Relaxed structures: TiSnSSe3

Biaxial strain was applied to TiSnSSe3 in the (100) plane. Positive strain is tensile. Indices refer to the conventional cell of the ordered crystal (Cm). The atoms and the rest of the lattice relaxed, so that the only stress is the imposed one.

TiSnSSe3 (Cm), relaxed in r2SCAN+D3(BJ) (VASP):
{"group": "Cm", "cell": {"a": 13.744, "b": 3.626, "c": 6.486, "beta": 117.57}, "sites": [["S", "2a", 0.3857, 0.5, 0.5414], ["Se", "2a", 0.1226, 0, 0.4711], ["Se", "2a", 0.127, 0.5, 0.9378], ["Se", "2a", 0.3709, 0, 0.0458], ["Sn", "2a", 0.0048, 0, 0.0101], ["Ti", "2a", 0.489, 0, 0.4938]]}

TiSnSSe3 (Cm), relaxed in rev-vdW-DF2 (VASP):
{"group": "Cm", "cell": {"a": 13.731, "b": 3.608, "c": 6.583, "beta": 118.6}, "sites": [["S", "2a", 0.3813, 0.5, 0.5353], ["Se", "2a", 0.1249, 0, 0.48], ["Se", "2a", 0.1308, 0.5, 0.9292], ["Se", "2a", 0.3695, 0, 0.0459], ["Sn", "2a", 0.0098, 0, 0.0186], ["Ti", "2a", 0.4837, 0, 0.491]]}

TiSnSSe3 (Cm), -1% biaxial strain in the (100) plane, relaxed in r2SCAN+D3(BJ) (VASP):
{"group": "Cm", "cell": {"a": 13.834, "b": 3.59, "c": 6.421, "beta": 117.24}, "sites": [["S", "2a", 0.1143, 0, 0.4579], ["Se", "2a", 0.1293, 0.5, 0.9535], ["Se", "2a", 0.3728, 0, 0.0619], ["Se", "2a", 0.3774, 0.5, 0.5294], ["Sn", "2a", 0.4962, 0.5, 0.9921], ["Ti", "2a", 0.0101, 0.5, 0.5053]]}

TiSnSSe3 (Cm), -1% biaxial strain in the (100) plane, relaxed in rev-vdW-DF2 (VASP):
{"group": "Cm", "cell": {"a": 13.823, "b": 3.572, "c": 6.517, "beta": 118.07}, "sites": [["S", "2a", 0.3817, 0.5, 0.2262], ["Se", "2a", 0.1246, 0, 0.7699], ["Se", "2a", 0.1308, 0.5, 0.3317], ["Se", "2a", 0.3694, 0, 0.6931], ["Sn", "2a", 0.0089, 0, 0.0013], ["Ti", "2a", 0.4845, 0, 0.4778]]}

TiSnSSe3 (Cm), +1% biaxial strain in the (100) plane, relaxed in r2SCAN+D3(BJ) (VASP):
{"group": "Cm", "cell": {"a": 13.591, "b": 3.663, "c": 6.55, "beta": 118.17}, "sites": [["S", "2a", 0.3853, 0.5, 0.5394], ["Se", "2a", 0.1229, 0, 0.4718], ["Se", "2a", 0.1275, 0.5, 0.9401], ["Se", "2a", 0.3701, 0, 0.0446], ["Sn", "2a", 0.0047, 0, 0.0101], ["Ti", "2a", 0.4894, 0, 0.4941]]}

TiSnSSe3 (Cm), +1% biaxial strain in the (100) plane, relaxed in rev-vdW-DF2 (VASP):
{"group": "Cm", "cell": {"a": 13.588, "b": 3.644, "c": 6.648, "beta": 119.23}, "sites": [["S", "2a", 0.3808, 0.5, 0.229], ["Se", "2a", 0.1254, 0, 0.7704], ["Se", "2a", 0.1316, 0.5, 0.3318], ["Se", "2a", 0.3685, 0, 0.6914], ["Sn", "2a", 0.0094, 0, 0.001], ["Ti", "2a", 0.4843, 0, 0.4765]]}

TiSnSSe3 (Cm), +2% biaxial strain in the (100) plane, relaxed in r2SCAN+D3(BJ) (VASP):
{"group": "Cm", "cell": {"a": 13.478, "b": 3.699, "c": 6.615, "beta": 118.64}, "sites": [["S", "2a", 0.3852, 0.5, 0.5383], ["Se", "2a", 0.123, 0, 0.4719], ["Se", "2a", 0.1276, 0.5, 0.9402], ["Se", "2a", 0.3699, 0, 0.0445], ["Sn", "2a", 0.0052, 0, 0.0112], ["Ti", "2a", 0.489, 0, 0.4939]]}

TiSnSSe3 (Cm), +2% biaxial strain in the (100) plane, relaxed in rev-vdW-DF2 (VASP):
{"group": "Cm", "cell": {"a": 13.333, "b": 3.68, "c": 6.714, "beta": 119.63}, "sites": [["S", "2a", 0.3804, 0.5, 0.2316], ["Se", "2a", 0.1259, 0, 0.7704], ["Se", "2a", 0.1335, 0.5, 0.3291], ["Se", "2a", 0.3663, 0, 0.6886], ["Sn", "2a", 0.0071, 0, 0.0015], ["Ti", "2a", 0.4868, 0, 0.4787]]}

TiSnSSe3 (Cm), +2% biaxial strain in the (100) plane, other dimensions held, relaxed in r2SCAN+D3(BJ) (VASP):
{"group": "Cm", "cell": {"a": 13.801, "b": 3.699, "c": 6.615, "beta": 118.06}, "sites": [["S", "2a", 0.3876, 0.5, 0.5379], ["Se", "2a", 0.1205, 0, 0.4725], ["Se", "2a", 0.1239, 0.5, 0.9363], ["Se", "2a", 0.3734, 0, 0.044], ["Sn", "2a", 0.0079, 0, 0.0184], ["Ti", "2a", 0.4866, 0, 0.491]]}

TiSnSSe3 (Cm), +2% biaxial strain in the (100) plane, other dimensions held, relaxed in rev-vdW-DF2 (VASP):
{"group": "Cm", "cell": {"a": 13.793, "b": 3.68, "c": 6.714, "beta": 119.08}, "sites": [["S", "2a", 0.382, 0.5, 0.5289], ["Se", "2a", 0.1237, 0, 0.4828], ["Se", "2a", 0.1272, 0.5, 0.9251], ["Se", "2a", 0.3725, 0, 0.0457], ["Sn", "2a", 0.0137, 0, 0.029], ["Ti", "2a", 0.4809, 0, 0.4884]]}
